Relaxed structures: WReS4

In a sheet of WReS4, a fraction x of the Re atoms was replaced by Nb. Every composition used one cell of 12 atoms with 2 of these sites, and the atoms and the in-plane lattice relaxed.

A sheet of W2NbReS8, relaxed in LDA (GPAW):
12
Lattice="0 -6.2632 0 5.4248 3.1316 0 0 0 16.2979" pbc="T T F"
S 0.875 -4.697 6.571
S 3.622 -3.096 6.584
S 0.919 -1.566 6.615
S 3.622 -0.036 6.584
W 5.421 -3.126 8.149
Re 2.723 -1.566 8.149
W 5.421 -0.006 8.149
Nb 2.715 1.566 8.149
S 0.875 -4.697 9.727
S 3.622 -3.096 9.714
S 0.919 -1.566 9.683
S 3.622 -0.036 9.714
